Li2HgSiS3Se (Cc)

Li2HgSiS3Se was built from Cu2HgSiS3Se (Cm) by replacing Cu by Li, then rearranging the Li and Hg atoms into a pattern of space group Cc.

The geometry is from HSE06 (VASP, 520 eV cutoff) under symmetry constraints. Values from r2SCAN (VASP) and the machine-learned potential PET-OMat-S follow a separate relaxation.

Computing times, on virtual CPUs of a shared AMD EPYC server
Method | k-points | One run
HSE06 (VASP) | 3×3×2 | 5.4 min on 16 CPUs
r2SCAN (VASP) | 4×4×3 | 6.8 min on 2 CPUs
OFR2 (VASP) | 4×4×3 | 10 min on 2 CPUs
mBJ (VASP) | 4×4×3 | 7.8 min on 1 CPU
SCAN0 (VASP) | 2×2×2 | 3.5 min on 8 CPUs
PET-OMat-S | n/a | under 1 s on 1 CPU
One run is the wall time to compute the 16-atom cell from scratch, at fixed geometry with those k-points, plus any analysis of its bands, orbitals and charges, which differs between methods. Semilocal runs correct the energies, forces and stresses of HSE06 (VASP) for a coarse k-mesh, and a single run's time leaves them out.

Spin-orbit coupling is left out of the properties listed below, though the crystal holds Hg. The formation energy's elemental references include the S8 molecule. The HSE06 k-mesh is coarse, which can put its gap about 0.05 eV off.

Monoclinic, Cc (No. 9), with a = 10.710 Å, b = 8.060 Å, c = 8.075 Å, β = 90.8°
Si 4a (0.4914, 0.748, 0.259)
S 4a (0.1060, 0.266, 0.477), 4a (0.3853, 0.024, 0.755), 4a (0.3808, 0.535, 0.254)
Li 4a (0.2623, 0.512, 0.001), 4a (0.4899, 0.262, 0.243)
Hg 4a (0.2318, 0.003, 0.502)
Se 4a (0.1088, 0.273, 0.026)

Property | Method and value
Band gap (eV) | HSE06 gives 2.56, r2SCAN gives 1.88
Formation energy (eV/atom) | HSE06 gives −0.909, r2SCAN gives −0.950, PET-OMat-S gives −0.818
Volume per atom (Å³) | HSE06 gives 21.78, r2SCAN gives 21.79, PET-OMat-S gives 22.33
Bulk modulus (GPa) | PET-OMat-S gives 37
Harmonic-mean electron mass (m_e) | r2SCAN gives 0.205

In HSE06 the valence edge is mainly S p and Se p; the conduction edge is mainly Hg s and S s. SCAN0 typically makes a semiconductor's gap 0.7 eV too wide. The hybrid SCAN0 in the program VASP disagrees on the band gap, giving 3.37 eV.

At 0 K, PET-OMat-S finds no imaginary vibration in a supercell of 64 atoms. In HSE06 another ordering, of space group Cm, lies 9 meV/atom lower.